Crystal record: Cs6OBr3Cl (R-3c)

This crystal was derived from Cs6OCl4 (R-3c) by replacing 75% of the Cl by Br in an ordered pattern.

How was it computed?
The geometry is from PBEsol (our DFT code, 420 eV cutoff) under symmetry constraints. Single-point runs followed with revPBE+D3(BJ) (VASP). Values from the machine-learned potential SevenNet-0 and r2SCAN (our DFT code) follow a separate relaxation.

Computing times, on virtual CPUs of a shared Intel Xeon (Granite Rapids) server
Method | k-points | One run
PBEsol (our DFT code) | 3×3×3 | 1.7 min on 2 CPUs
revPBE+D3(BJ) (VASP) | 3×3×3 | not given
r2SCAN (our DFT code) | 3×3×3 | 48 s on 2 CPUs
SevenNet-0 | n/a | under 1 s on 1 CPU
One run is the wall time to compute the 22-atom cell from scratch, at fixed geometry with those k-points, plus any analysis of its bands, orbitals and charges, which differs between methods.

The formation energy's elemental references include the Br2 molecule.

Where are the atoms?
Trigonal, R-3c (No. 167, hexagonal axes), with a = 13.607 Å, c = 16.688 Å
O 6b (0, 0, 0)
Cl 6a (0, 0, 1/4)
Br 18e (0, 0.6189, 1/4)
Cs 36f (0.1810, 0.1520, 0.1001)

Cs has 4 Br at 3.63 to 3.86, 1 Cl at 3.39 and 1 O at 2.84 Å.

What is known of its stability?
At 0 K, PBEsol finds no imaginary vibration at the zone centre. Its PBEsol energy of mixing from Cs6OCl4 and Cs6OBr4 in the R-3c structure is −5 meV/atom.

What does the calculation predict?
Property | Method and value
Band gap (eV) | PBEsol gives 2.07, r2SCAN gives 2.33, revPBE+D3(BJ) gives 2.32
Formation energy (eV/atom) | PBEsol gives −1.727, SevenNet-0 gives −1.698, r2SCAN gives −1.902
Volume per atom (Å³) | PBEsol gives 40.54, SevenNet-0 gives 44.28, r2SCAN gives 42.56
Bulk modulus (GPa) | PBEsol gives 12, SevenNet-0 gives 11
Harmonic-mean electron mass (m_e) | PBEsol gives 0.365, r2SCAN gives 0.399
Shear modulus (GPa) | PBEsol gives 7, SevenNet-0 gives 5
Debye temperature from elasticity (K) | PBEsol gives 127, SevenNet-0 gives 110

In PBEsol the gap is direct; the valence edge is mainly O p; the conduction edge is mainly Cs s.